Computed properties of Cs2Pb2Cl3I2Br (Pmmm)

Cs2Pb2Cl3I2Br was derived from Cs2Pb2Cl3Br3 (P-4m2; itself made from CsPbBr3 by substitution) by rearranging the Cl and Br atoms into a pattern of space group Pmmm, then replacing 66.7% of the Br by I in an ordered pattern.

The geometry is from PBEsol (VASP, 450 eV cutoff) under symmetry constraints. Single-point runs followed with the hybrid HSE06 (our DFT code). Values from the machine-learned potential MACE-MPA-0 follow a separate relaxation.

Computing times, on virtual CPUs of a shared Intel Xeon (Granite Rapids) server
Method | k-points | One run
PBEsol (VASP) | 4×5×2 | not given
r2SCAN+SOC (our DFT code) | 4×5×2 | 6.5 min on 2 CPUs
HSE06 (our DFT code) | 3×3×1 | 5.7 min on 1 CPU
MACE-MPA-0 | n/a | under 1 s on 1 CPU
One run is the wall time to compute the 10-atom cell from scratch, at fixed geometry with those k-points, plus any analysis of its bands, orbitals and charges, which differs between methods.

A machine-learned potential finds that this structure, once disturbed, distorts and gains at least 20 meV per atom. Spin-orbit coupling is left out of the properties listed below, though the crystal holds I and Pb. The formation energy's elemental references include the Br2 molecule and the I2 molecule.

The crystal is orthorhombic (Pmmm). Its primitive cell in POSCAR format:
Cs2Pb2Cl3I2Br
1.0
6.2978 0 0
0 5.6032 0
0 0 11.5498
Cl I Br Cs Pb
3 2 1 2 2
Direct
0.5 0 0.2226
0.5 0.5 0.9873
0.5 0 0.752
0 0.5 0.7382
0 0.5 0.2364
0.5 0.5 0.4873
0 0 0.9873
0 0 0.4873
0.5 0.5 0.2297
0.5 0.5 0.745

At 0 K, MACE-MPA-0 finds it unstable, with imaginary vibration at the zone centre (down to 38i cm⁻¹).

Band gap (eV): PBEsol gives 1.31, HSE06 gives 1.93
Formation energy (eV/atom): PBEsol gives −1.379, MACE-MPA-0 gives −1.444
Volume per atom (Å³): PBEsol gives 40.76, MACE-MPA-0 gives 43.72
Harmonic-mean electron mass (m_e): PBEsol gives 0.163

In PBEsol the gap is direct; the valence edge is mainly Pb s, Cl p and I p; the conduction edge is mainly Pb p.